Magnetic moments of Ni2GaGe3 (C2221)

The starting structure is Materials Project mp-1224885.

Method
VASP relaxed the atoms and the lattice in PBE, with PBE PAW potentials (Ni_pv, Ga_d, Ge_d), a 520 eV cutoff, Gaussian smearing of 0.1 eV and 5×5×5 k-points along the computed cell's own vectors. The spins are collinear and spin–orbit coupling is left out, so no moment has an orbital part. An atom's moment is the part within a sphere round it, so the atoms' moments needn't add up to the cell's.

Computing times, on virtual CPUs of a shared Intel Xeon server
Method | k-points | Work | Runs | Total CPU time
PBE (VASP) | 5×5×5 | 1 cell of 12 atoms, relaxed | 7 | 5.9 h
A total includes any relaxation, mostly from another method's geometry, and further runs for band edges, spin states, other properties or references, whose cells and meshes can differ.

The PBE formation energy is against the pure elements, each relaxed by the same method, and has no fitted corrections. In a test on known compounds, such values lay typically 0.05 eV per atom from measured enthalpies, and over 0.18 in one case of ten. It doesn't show whether the crystal is stable against other compounds.

Structure
The crystal is orthorhombic (C2221). Its 12-atom cell in JSON:
{"lattice_angstrom": [[2.8737, -5.476, 0.0], [2.8737, 5.476, 0.0], [0.0, 0.0, 5.7329]], "species": ["Ni", "Ni", "Ni", "Ni", "Ga", "Ga", "Ge", "Ge", "Ge", "Ge", "Ge", "Ge"], "fractional": [[0.365, 0.635, 0.25], [0.8655, 0.1345, 0.75], [0.1345, 0.8655, 0.25], [0.635, 0.365, 0.75], [0.7507, 0.7507, 0.0], [0.2493, 0.2493, 0.5], [0.2491, 0.2491, 0.0], [0.7509, 0.7509, 0.5], [0.4095, 0.9032, 0.9066], [0.0968, 0.5905, 0.5934], [0.9032, 0.4095, 0.0934], [0.5905, 0.0968, 0.4066]]}

Spin moments in μB, in the same order of atoms:
PBE: 0.00 0.00 0.00 0.00 0.00 0.00 0.00 0.00 0.00 0.00 0.00 0.00

Results
Net spin moment of the 12-atom cell: PBE gives 0.00 μB
Formation energy: PBE gives −0.228 eV/atom
Volume: PBE gives 15.04 Å³ per atom

In PBE the state given has no atom with a moment of 0.1 μB or more, and no gap or one of under 0.1 eV. Its spins started with sizes of 1.5 μB on Ni. The crystal was first relaxed from a start with parallel spins, and two other patterns of signs were then tried at that geometry. Both ended with much the same moments as the first. An order that wasn't tried may lie lower. The relaxation kept the symmetry of the atoms and their starting spins. Any distortions of under 0.02 Å were then averaged out.